Crystal record: BaCaYPO6 (F-43m)

BaCaYPO6 was built from BaCaYSbO6 (F-43m) by replacing Sb by Nb, then replacing Nb by P.

Method
The geometry is from PBE (VASP, 520 eV cutoff) under symmetry constraints. Single-point runs followed with the hybrid PBE0@PBE (GPAW) and PBEsol (GPAW). Values from the machine-learned potential MACE-MPA-0 follow a separate relaxation.

The formation energy's elemental references include orthorhombic P.

Structure
The crystal is cubic (F-43m). Its primitive cell in fractional coordinates:
a, b, c = 5.622, 5.622, 5.622 Å; α, β, γ = 60°, 60°, 60°
O 0.78 0.22 0.22
O 0.22 0.78 0.78
O 0.22 0.78 0.22
O 0.78 0.22 0.78
O 0.22 0.22 0.78
O 0.78 0.78 0.22
Ca 0.25 0.25 0.25
Y 0.5 0.5 0.5
P 0 0 0
Ba 0.75 0.75 0.75

Y has 6 O at 2.23 Å; P has 6 O at 1.75 Å.

Properties
Property | Method and value
Band gap (eV) | PBE gives 4.31, PBE0@PBE gives 7.12, PBEsol gives 4.26
Formation energy (eV/atom) | PBE gives −2.743, MACE-MPA-0 gives −2.857
Volume per atom (Å³) | PBE gives 12.56, MACE-MPA-0 gives 12.65
Harmonic-mean electron mass (m_e) | PBE gives 0.937, PBEsol gives 0.914
Harmonic-mean hole mass (m_e) | PBEsol gives 1.39
Mean electronic permittivity | PBE gives 4.28
Highest TO phonon at Γ (cm⁻¹) | PBE gives 777, MACE-MPA-0 gives 720

In PBE the gap is direct; the valence edge is mainly O p; the conduction edge is mainly Y d and Ca d.

Stability
At 0 K, PBE finds it unstable against strain.

Computing times, on virtual CPUs of a shared server
Method | k-points | One run
PBE (VASP) | 5×5×5 | not given
PBEsol (GPAW) | 5×5×5 | 90 s on 2 CPUs
PBE0@PBE (GPAW) | 3×3×3 | 92 s on 2 CPUs
MACE-MPA-0 | n/a | under 1 s on 1 CPU
One run is the wall time to compute the 10-atom cell from scratch, at fixed geometry with those k-points, plus any analysis of its bands, orbitals and charges, which differs between methods.